Computed properties of LaRu (Pm-3m)

This crystal was derived from YRu (Pm-3m) by replacing Y by La.

Method
The geometry is from r2SCAN (our DFT code, 500 eV cutoff) under symmetry constraints. Values from the hybrid HSE06 (our DFT code) follow a separate relaxation.

Computing times, on virtual CPUs of a shared AMD EPYC server
Method | k-points | One run
r2SCAN (our DFT code) | 11×11×11 | 15 s on 1 CPU
OFR2 (VASP) | 11×11×11 | not given
r2SCAN+SOC (our DFT code) | 11×11×11 | 21 s on 1 CPU
HSE06 (our DFT code) | 9×9×9 | 27 s on 2 CPUs
HSEsol+SOC (our DFT code) | 9×9×9 | 47 s on 8 CPUs
RPA@r2SCAN (VASP) | n/a | not given
PBEsol+DMFT (w2dynamics) | 18×18×18 | not given
One run is the wall time to compute the 2-atom cell from scratch, at fixed geometry with those k-points, plus any analysis of its bands, orbitals and charges, which differs between methods. The RPA's time for a cell covers about twenty starts of its program, on the primitive cell and several k-meshes, which count as one run. DMFT's k-points and times are for primitive cells, which can have fewer atoms, and one run covers its bands and all the iterations of its loop.

The plasma energy is the unscreened one, from the bands' slopes on the Fermi surface, which was sampled on a fine grid of its own, and not on the k-mesh. It is not the plasmon's energy, which is shifted by transitions between bands. Among metals that have been measured, Drude fits to optical data mostly come within 10% of such values for simple and noble metals. They are up to about 40% lower for transition metals and their compounds, and lower still for strongly correlated ones. The resistivity is only the part that phonons cause in a perfect, ordered crystal, by the Boltzmann equation with harmonic phonons and no thermal expansion. In tests, half of 74 compounds measured 1.1 to 2 times r2SCAN's value, or 1.2 to 2.1 times PBEsol's, in part from their defects. A quarter measured more, carbides often several times as much, and a few about a third less than was computed. With a mean free path under about 3 nm a real metal's resistivity begins to saturate. That is left out, and may be why PBEsol puts titanium's and vanadium's about 25% high. Vanadium's is 60% high in r2SCAN, which makes its coupling too strong. HSE06 tends to make a metal's bands too wide and its moments too large, so a GGA is often nearer to measurement.

Properties
Property | r2SCAN | HSE06
Formation energy (eV/atom) | −0.051 | −0.126
Volume per atom (Å³) | 22.35 | 22.27
Resistivity from phonons at 300 K (mean over directions), in μΩ cm | 20.35 | n/a
Drude plasma energy (mean over directions), in eV | 6.29 | n/a

It has no band gap in r2SCAN, and the states at the Fermi level are mainly Ru d and La d. It has none in HSE06 or HSEsol+SOC either. PBEsol in our DFT code disagrees on the resistivity from phonons at 300 K (mean over directions), giving 45.27 μΩ cm. RPA@r2SCAN in the program VASP disagrees on the formation energy, giving 0.072 eV/atom. Dynamical mean-field theory (PBEsol+DMFT in w2dynamics; U = 4.7 eV and J = 0.62 eV on Ru d; no 4f states) describes the paramagnet at 600 K. Such results depend on U and J. The paramagnet is a Fermi liquid. It has a mass enhancement of 1.2 and no large unscreened d moment.

Stability
At 0 K, r2SCAN finds no imaginary vibration in a supercell of 128 atoms. The RPA's numerical error is about 5 meV per atom in a crystal with a clear gap and 15 in one without, or at times three times that, so it doesn't resolve smaller differences. In RPA@r2SCAN (VASP), at the r2SCAN geometry, this crystal's formation energy from the elements is 0.072 eV/atom.

Structure
The crystal is cubic (Pm-3m). Its primitive cell in JSON:
{"lattice_angstrom": [[3.549, 0.0, 0.0], [0.0, 3.549, 0.0], [0.0, 0.0, 3.549]], "species": ["La", "Ru"], "fractional": [[0.0, 0.0, 0.0], [0.5, 0.5, 0.5]]}